Relaxed structures: Ti2Fe2Ir2SnAl

A uniaxial stress strained Ti2Fe2Ir2SnAl along [110]. Positive strain is tensile. Indices refer to the conventional cell of the ordered crystal (P-4m2). On the cubic axes of the simpler crystal in which Al and Sn aren't told apart, [110] is of the type <100>. The atoms and the rest of the lattice relaxed, so that the only stress is the imposed one.

Ti2Fe2Ir2SnAl (P-4m2), spin-polarized, relaxed in r2SCAN:
{"group": "P-4m2", "cell": {"a": 4.25, "c": 6.253}, "sites": [["Al", "1d", 0, 0, 0.5], ["Fe", "2g", 0, 0.5, 0.2585], ["Ir", "2g", 0, 0.5, 0.7371], ["Sn", "1b", 0.5, 0.5, 0], ["Ti", "1a", 0, 0, 0], ["Ti", "1c", 0.5, 0.5, 0.5]]}

Ti2Fe2Ir2SnAl (P-4m2), spin-polarized, relaxed in PBEsol:
{"group": "P-4m2", "cell": {"a": 4.208, "c": 6.252}, "sites": [["Al", "1d", 0, 0, 0.5], ["Fe", "2g", 0, 0.5, 0.2586], ["Ir", "2g", 0, 0.5, 0.736], ["Sn", "1b", 0.5, 0.5, 0], ["Ti", "1a", 0, 0, 0], ["Ti", "1c", 0.5, 0.5, 0.5]]}

Ti2Fe2Ir2SnAl (P-4m2), spin-polarized, relaxed in HSE06:
{"group": "P-4m2", "cell": {"a": 4.222, "c": 6.311}, "sites": [["Al", "1d", 0, 0, 0.5], ["Fe", "2g", 0, 0.5, 0.2604], ["Ir", "2g", 0, 0.5, 0.7391], ["Sn", "1b", 0.5, 0.5, 0], ["Ti", "1a", 0, 0, 0], ["Ti", "1c", 0.5, 0.5, 0.5]]}

Ti2Fe2Ir2SnAl (P-4m2), spin-polarized, relaxed in HISS (doubtful: the cells may be in different spin or electronic states, so their differences needn't come from the stated change):
{"group": "P-4m2", "cell": {"a": 4.22, "c": 6.269}, "sites": [["Al", "1d", 0, 0, 0.5], ["Fe", "2g", 0, 0.5, 0.2607], ["Ir", "2g", 0, 0.5, 0.7405], ["Sn", "1b", 0.5, 0.5, 0], ["Ti", "1a", 0, 0, 0], ["Ti", "1c", 0.5, 0.5, 0.5]]}

Ti2Fe2Ir2SnAl (P-4m2), -1% uniaxial strain along [110], spin-polarized, relaxed in r2SCAN:
{"group": "C222", "cell": {"a": 5.95, "b": 6.003, "c": 6.307}, "sites": [["Al", "2d", 0, 0, 0.5], ["Fe", "4k", 0.25, 0.25, 0.2588], ["Ir", "4k", 0.25, 0.25, 0.7371], ["Sn", "2b", 0, 0.5, 0], ["Ti", "2a", 0, 0, 0], ["Ti", "2c", 0, 0.5, 0.5]]}

Ti2Fe2Ir2SnAl (P-4m2), -1% uniaxial strain along [110], spin-polarized, relaxed in PBEsol:
{"group": "C222", "cell": {"a": 5.891, "b": 5.948, "c": 6.299}, "sites": [["Al", "2d", 0, 0, 0.5], ["Fe", "4k", 0.25, 0.25, 0.2589], ["Ir", "4k", 0.25, 0.25, 0.7359], ["Sn", "2b", 0, 0.5, 0], ["Ti", "2a", 0, 0, 0], ["Ti", "2c", 0, 0.5, 0.5]]}

Ti2Fe2Ir2SnAl (P-4m2), -1% uniaxial strain along [110], spin-polarized, relaxed in HSE06:
{"group": "C222", "cell": {"a": 5.911, "b": 5.981, "c": 6.335}, "sites": [["Al", "2d", 0, 0, 0.5], ["Fe", "4k", 0.25, 0.25, 0.2605], ["Ir", "4k", 0.25, 0.25, 0.739], ["Sn", "2b", 0, 0.5, 0], ["Ti", "2a", 0, 0, 0], ["Ti", "2c", 0, 0.5, 0.5]]}

Ti2Fe2Ir2SnAl (P-4m2), -1% uniaxial strain along [110], spin-polarized, relaxed in HISS (doubtful: the cells may be in different spin or electronic states, so their differences needn't come from the stated change):
{"group": "C222", "cell": {"a": 5.908, "b": 6.008, "c": 6.3}, "sites": [["Al", "2d", 0, 0, 0.5], ["Fe", "4k", 0.25, 0.25, 0.2606], ["Ir", "4k", 0.25, 0.25, 0.7401], ["Sn", "2b", 0, 0.5, 0], ["Ti", "2a", 0, 0, 0], ["Ti", "2c", 0, 0.5, 0.5]]}

Ti2Fe2Ir2SnAl (P-4m2), -2% uniaxial strain along [110], spin-polarized, relaxed in r2SCAN:
{"group": "C222", "cell": {"a": 5.89, "b": 6.004, "c": 6.344}, "sites": [["Al", "2d", 0, 0, 0.5], ["Fe", "4k", 0.25, 0.25, 0.259], ["Ir", "4k", 0.25, 0.25, 0.737], ["Sn", "2b", 0, 0.5, 0], ["Ti", "2a", 0, 0, 0], ["Ti", "2c", 0, 0.5, 0.5]]}

Ti2Fe2Ir2SnAl (P-4m2), -2% uniaxial strain along [110], spin-polarized, relaxed in PBEsol:
{"group": "C222", "cell": {"a": 5.831, "b": 5.949, "c": 6.339}, "sites": [["Al", "2d", 0, 0, 0.5], ["Fe", "4k", 0.25, 0.25, 0.2592], ["Ir", "4k", 0.25, 0.25, 0.7357], ["Sn", "2b", 0, 0.5, 0], ["Ti", "2a", 0, 0, 0], ["Ti", "2c", 0, 0.5, 0.5]]}

Ti2Fe2Ir2SnAl (P-4m2), -2% uniaxial strain along [110], spin-polarized, relaxed in HSE06:
{"group": "C222", "cell": {"a": 5.851, "b": 5.99, "c": 6.36}, "sites": [["Al", "2d", 0, 0, 0.5], ["Fe", "4k", 0.25, 0.25, 0.2607], ["Ir", "4k", 0.25, 0.25, 0.7389], ["Sn", "2b", 0, 0.5, 0], ["Ti", "2a", 0, 0, 0], ["Ti", "2c", 0, 0.5, 0.5]]}

Ti2Fe2Ir2SnAl (P-4m2), -2% uniaxial strain along [110], spin-polarized, relaxed in HISS (doubtful: the cells may be in different spin or electronic states, so their differences needn't come from the stated change):
{"group": "C222", "cell": {"a": 5.848, "b": 6.017, "c": 6.323}, "sites": [["Al", "2d", 0, 0, 0.5], ["Fe", "4k", 0.25, 0.25, 0.2608], ["Ir", "4k", 0.25, 0.25, 0.7401], ["Sn", "2b", 0, 0.5, 0], ["Ti", "2a", 0, 0, 0], ["Ti", "2c", 0, 0.5, 0.5]]}

Ti2Fe2Ir2SnAl (P-4m2), -3% uniaxial strain along [110], spin-polarized, relaxed in r2SCAN:
{"group": "C222", "cell": {"a": 5.829, "b": 6.008, "c": 6.378}, "sites": [["Al", "2d", 0, 0, 0.5], ["Fe", "4k", 0.25, 0.25, 0.2592], ["Ir", "4k", 0.25, 0.25, 0.7368], ["Sn", "2b", 0, 0.5, 0], ["Ti", "2a", 0, 0, 0], ["Ti", "2c", 0, 0.5, 0.5]]}

Ti2Fe2Ir2SnAl (P-4m2), -3% uniaxial strain along [110], spin-polarized, relaxed in PBEsol:
{"group": "C222", "cell": {"a": 5.772, "b": 5.948, "c": 6.379}, "sites": [["Al", "2d", 0, 0, 0.5], ["Fe", "4k", 0.25, 0.25, 0.2595], ["Ir", "4k", 0.25, 0.25, 0.7354], ["Sn", "2b", 0, 0.5, 0], ["Ti", "2a", 0, 0, 0], ["Ti", "2c", 0, 0.5, 0.5]]}

Ti2Fe2Ir2SnAl (P-4m2), -3% uniaxial strain along [110], spin-polarized, relaxed in HSE06:
{"group": "C222", "cell": {"a": 5.792, "b": 5.999, "c": 6.386}, "sites": [["Al", "2d", 0, 0, 0.5], ["Fe", "4k", 0.25, 0.25, 0.2609], ["Ir", "4k", 0.25, 0.25, 0.7387], ["Sn", "2b", 0, 0.5, 0], ["Ti", "2a", 0, 0, 0], ["Ti", "2c", 0, 0.5, 0.5]]}

Ti2Fe2Ir2SnAl (P-4m2), -3% uniaxial strain along [110], spin-polarized, relaxed in HISS (doubtful: the cells may be in different spin or electronic states, so their differences needn't come from the stated change):
{"group": "C222", "cell": {"a": 5.789, "b": 6.026, "c": 6.348}, "sites": [["Al", "2d", 0, 0, 0.5], ["Fe", "4k", 0.25, 0.25, 0.2612], ["Ir", "4k", 0.25, 0.25, 0.7401], ["Sn", "2b", 0, 0.5, 0], ["Ti", "2a", 0, 0, 0], ["Ti", "2c", 0, 0.5, 0.5]]}

Ti2Fe2Ir2SnAl (P-4m2), -3% uniaxial strain along [110], other dimensions held, spin-polarized, relaxed in r2SCAN:
{"group": "C222", "cell": {"a": 5.829, "b": 6.01, "c": 6.254}, "sites": [["Al", "2d", 0, 0, 0.5], ["Fe", "4k", 0.25, 0.25, 0.259], ["Ir", "4k", 0.25, 0.25, 0.737], ["Sn", "2b", 0, 0.5, 0], ["Ti", "2a", 0, 0, 0], ["Ti", "2c", 0, 0.5, 0.5]]}

Ti2Fe2Ir2SnAl (P-4m2), -3% uniaxial strain along [110], other dimensions held, spin-polarized, relaxed in PBEsol:
{"group": "C222", "cell": {"a": 5.772, "b": 5.95, "c": 6.252}, "sites": [["Al", "2d", 0, 0, 0.5], ["Fe", "4k", 0.25, 0.25, 0.2591], ["Ir", "4k", 0.25, 0.25, 0.7357], ["Sn", "2b", 0, 0.5, 0], ["Ti", "2a", 0, 0, 0], ["Ti", "2c", 0, 0.5, 0.5]]}

Ti2Fe2Ir2SnAl (P-4m2), -3% uniaxial strain along [110], other dimensions held, spin-polarized, relaxed in HSE06:
{"group": "C222", "cell": {"a": 5.792, "b": 5.971, "c": 6.311}, "sites": [["Al", "2d", 0, 0, 0.5], ["Fe", "4k", 0.25, 0.25, 0.2608], ["Ir", "4k", 0.25, 0.25, 0.7387], ["Sn", "2b", 0, 0.5, 0], ["Ti", "2a", 0, 0, 0], ["Ti", "2c", 0, 0.5, 0.5]]}

Ti2Fe2Ir2SnAl (P-4m2), -3% uniaxial strain along [110], other dimensions held, spin-polarized, relaxed in HISS (doubtful: the cells may be in different spin or electronic states, so their differences needn't come from the stated change):
{"group": "C222", "cell": {"a": 5.789, "b": 5.968, "c": 6.269}, "sites": [["Al", "2d", 0, 0, 0.5], ["Fe", "4k", 0.25, 0.25, 0.261], ["Ir", "4k", 0.25, 0.25, 0.74], ["Sn", "2b", 0, 0.5, 0], ["Ti", "2a", 0, 0, 0], ["Ti", "2c", 0, 0.5, 0.5]]}
